Crystal record: Pb4Cd4Se2Te3S3 (Pm)

Pb4Cd4Se2Te3S3 was derived from Pb2Sn2SeTe3 (R3m; itself made from PbTe by substitution) by replacing 50% of the Te by S in an ordered pattern, then replacing Sn by Cd.

How was it computed?
The geometry is from PBEsol (VASP, 450 eV cutoff) under symmetry constraints. Single-point runs followed with the hybrid HSE06 (VASP).

Computing times, on virtual CPUs of a shared Intel Xeon server
Method | k-points | One run
PBEsol (VASP) | 6×3×2 | 4.1 min on 2 CPUs
HSE06 (VASP) | 3×2×1 | 2.1 min on 12 CPUs
One run is the wall time to compute the 16-atom cell from scratch, at fixed geometry with those k-points, plus any analysis of its bands, orbitals and charges, which differs between methods.

An atom moved by 1.6 Å as the cell relaxed, so its bonds may not be those that it was built with. Spin-orbit coupling is left out of the properties listed below, though the crystal holds Pb and Te. The formation energy's elemental references include the S8 molecule.

Where are the atoms?
The crystal is monoclinic (Pm). Its primitive cell in POSCAR format:
Pb4Cd4Se2Te3S3
1.0
-2.131 -3.691 0
-6.3541 3.6685 0.6246
3.1477 -1.8173 -14.6619
Se Cd Te S Pb
2 4 3 3 4
Direct
0 0.305 0.7947
0.5 0.7813 0.7665
0.5 0.9794 0.1073
0 0.4987 0.0467
0.5 0.1592 0.8597
0 0.6968 0.8598
0 0.0887 0.0049
0 0.5988 0.2411
0 0.4498 0.5188
0.5 0.6343 0.9979
0.5 0.1164 0.2794
0.5 0.9533 0.5195
0 0.0113 0.3754
0.5 0.5101 0.3633
0 0.8774 0.6275
0.5 0.3395 0.6373

What does the calculation predict?
Method | Band gap (eV) | Formation energy (eV/atom) | Volume per atom (Å³) | Harmonic-mean hole mass (m_e)
PBEsol | 0.54 | −0.402 | 28.05 | 0.46
HSE06 | 1.11 | n/a | n/a | n/a

In PBEsol the gap is indirect. The machine-learned potential PET-OMAD-S has no result, as it relaxes the crystal to another structure.